Relaxed structures: Bi3SbPO4Cl

In Bi3SbPO4Cl, a fraction x of the P atoms was replaced by As. Every composition used one cell of 20 atoms with 2 of these sites, and the atoms and the lattice relaxed.

Bi3SbPO4Cl (P1), relaxed in PBE (VASP):
20
Lattice="1.9296 -6.3437 0.0011 7.7082 -0.0031 0.0001 3.8535 1.713 7.8428" pbc="T T T"
O 1.928 -2.879 0.857
O 5.782 -2.881 0.857
Bi 3.854 -4.122 1.272
Bi 7.709 -4.124 1.272
O 3.855 -2.582 3.028
O 7.709 -2.583 3.028
Bi 5.785 -1.208 3.034
Bi 9.639 -1.209 3.034
P 5.782 -5.313 3.595
P 9.636 -5.315 3.595
Bi 7.711 -3.846 4.956
Bi 11.565 -3.848 4.956
O 9.636 -2.05 5.043
O 5.781 -2.049 5.043
Sb 5.782 -0.681 6.652
Sb 9.636 -0.683 6.652
O 7.709 -1.553 6.945
O 11.563 -1.555 6.945
Cl 5.782 -4.416 7.76
Cl 9.636 -4.417 7.76

Bi3SbAsO4Cl (P1), relaxed in PBE (VASP):
20
Lattice="1.9533 -6.4461 0.0263 7.8047 -0.0027 -0.0001 3.9017 1.7136 7.8061" pbc="T T T"
O 1.952 -2.942 0.87
O 5.855 -2.943 0.87
Bi 3.903 -4.187 1.271
Bi 7.805 -4.189 1.271
O 3.903 -2.652 3.038
O 7.805 -2.654 3.038
Bi 5.857 -1.305 3.022
Bi 9.759 -1.306 3.022
As 5.854 -5.429 3.584
As 9.757 -5.43 3.584
Bi 7.806 -3.877 5
Bi 11.709 -3.878 5
O 5.854 -2.113 5.05
O 9.756 -2.114 5.05
Sb 5.854 -0.717 6.636
Sb 9.757 -0.718 6.636
O 7.805 -1.563 6.923
O 11.707 -1.565 6.923
Cl 5.854 -4.475 7.697
Cl 9.757 -4.476 7.697
